Trigonal Mo3Mn5Ni3Al from first principles

The starting structure is that of Ta3Mn8Al (P3m1), with the Mn on one of its sites replaced by Ni, and Ta replaced by Mo.

Method
VASP relaxed the atoms and the lattice in PBE, with PBE PAW potentials (Al, Mn_pv, Ni_pv, Mo_pv), a 520 eV cutoff, Gaussian smearing of 0.1 eV and 7×7×4 k-points along the computed cell's own vectors. The spins are collinear and spin–orbit coupling is left out, so no moment has an orbital part. An atom's moment is the part within a sphere round it, so the atoms' moments needn't add up to the cell's. In a test, such moments on V to Ni lay typically 0.2 to 0.4 μB from measured ordered moments. In a test, a search of spin orders like the one below ended with antiparallel spins for three in four known antiferromagnets, and with parallel ones for seven in eight ferromagnets.

Computing times, on virtual CPUs of a shared Intel Xeon server
Method | k-points | Work | Runs | Total CPU time
PBE (VASP) | 7×7×4 | 1 cell of 12 atoms, relaxed | 7 | 16 h
A total includes any relaxation, mostly from another method's geometry, and further runs for band edges, spin states, other properties or references, whose cells and meshes can differ.

The PBE formation energy is against the pure elements, each relaxed by the same method, and has no fitted corrections. In a test on known compounds, such values lay typically 0.05 eV per atom from measured enthalpies, and over 0.18 in one case of ten. It doesn't show whether the crystal is stable against other compounds.

Structure
The crystal is trigonal (P3m1). Its 12-atom cell in JSON:
{"lattice_angstrom": [[4.7249, 0.0, 0.0], [-2.3625, 4.0919, 0.0], [0.0, 0.0, 7.6148]], "species": ["Al", "Mn", "Mn", "Mn", "Mn", "Mn", "Ni", "Ni", "Ni", "Mo", "Mo", "Mo"], "fractional": [[0.0, 0.0, 0.4347], [0.6667, 0.3333, 0.5101], [0.6667, 0.3333, 0.9865], [0.8416, 0.1584, 0.7489], [0.8416, 0.6832, 0.7489], [0.3168, 0.1584, 0.7489], [0.498, 0.502, 0.2521], [0.498, 0.996, 0.2521], [0.004, 0.502, 0.2521], [0.3333, 0.6667, 0.5663], [0.3333, 0.6667, 0.9338], [0.0, 0.0, 0.0656]]}

Spin moments in μB, in the same order of atoms:
PBE: 0.00 0.82 0.57 −0.32 −0.32 −0.32 0.10 0.10 0.10 −0.08 −0.07 −0.03

Results
Property | Method and value
Net spin moment of the 12-atom cell | PBE gives 0.49 μB
Formation energy | PBE gives −0.092 eV/atom
Volume | PBE gives 12.27 Å³ per atom

In PBE the state given has antiparallel spins that don't cancel, and no gap or one of under 0.1 eV. Its spins started with sizes of 4 μB on Mn and 1.5 μB on Ni. The crystal was first relaxed from a start with parallel spins, and two other patterns of signs were then tried at that geometry. The first state is the one given. The nearest other had antiparallel spins that cancel, and lay 1 meV per atom of Mn above it. So small a difference leaves the true order open. The relaxation kept the symmetry of the atoms and their starting spins. Any distortions of under 0.02 Å were then averaged out.